Computed properties of NaCaLaBr6 (P3)

This crystal was derived from NaCaLaF6 (P3) by replacing F by Br.

We optimised the atoms and lattice with plane-wave r2SCAN in our DFT code, keeping the symmetry. For comparison we relaxed it with the hybrid HSE06 (our DFT code), PBEsol (our DFT code) and the machine-learned potential PET-MAD-S 1.6.

Computing times, on virtual CPUs of a shared AMD EPYC server
Method | k-points | One run
r2SCAN (our DFT code) | 4×4×5 | 33 s on 1 CPU
r2SCAN (GPAW) | 4×4×5 | not given
PBEsol (our DFT code) | 4×4×5 | 28 s on 1 CPU
SCAN (GPAW) | 4×4×5 | not given
TASK (GPAW) | 4×4×5 | not given
HSE06 (our DFT code) | 4×4×5 | 79 s on 2 CPUs
HISS (our DFT code) | 3×3×4 | 96 s on 1 CPU
PET-MAD-S 1.6 | n/a | under 1 s on 1 CPU
One run is the wall time to compute the 9-atom cell from scratch, at fixed geometry with those k-points, plus any analysis of its bands, orbitals and charges, which differs between methods. Semilocal runs correct the energies, forces and stresses of HISS (our DFT code) for a coarse k-mesh, and a single run's time leaves them out.

The formation energy's elemental references include the Br2 molecule.

The crystal is trigonal (P3). Its primitive cell in POSCAR format:
NaCaLaBr6
1.0
4.0092 -6.9442 0
4.0092 6.9442 0
0 0 4.5734
Br Na Ca La
6 1 1 1
Direct
0.0836 0.6955 0.7484
0.3045 0.3881 0.7484
0.6119 0.9164 0.7484
0.3845 0.0869 0.249
0.9131 0.2976 0.249
0.7024 0.6155 0.249
0 0 0.9763
0.3333 0.6667 0.2452
0.6667 0.3333 0.7503

Na has 6 Br at 3.02 to 3.07 Å.

Property | r2SCAN | HSE06 | PBEsol | PET-MAD-S 1.6
Band gap (eV) | 3.63 | 5.05 | 3.25 | n/a
Formation energy (eV/atom) | −2.284 | −2.128 | −2.063 | −2.294
Volume per atom (Å³) | 28.29 | 28.39 | 27.14 | 28.15
Mean static permittivity | n/a | n/a | 11.5 | n/a
Bulk modulus (GPa) | n/a | n/a | 35 | 36
Mean electronic permittivity | n/a | n/a | 4.28 | n/a
Shear modulus (GPa) | n/a | n/a | 15 | 16
Debye temperature from elasticity (K) | n/a | n/a | 200 | 205
Highest TO phonon at Γ (cm⁻¹) | 149 | 146 | 147 | 155

In r2SCAN the gap is nearly direct; the valence edge is mainly Br p; the conduction edge is mainly La f.

At 0 K, r2SCAN finds no imaginary vibration at the zone centre.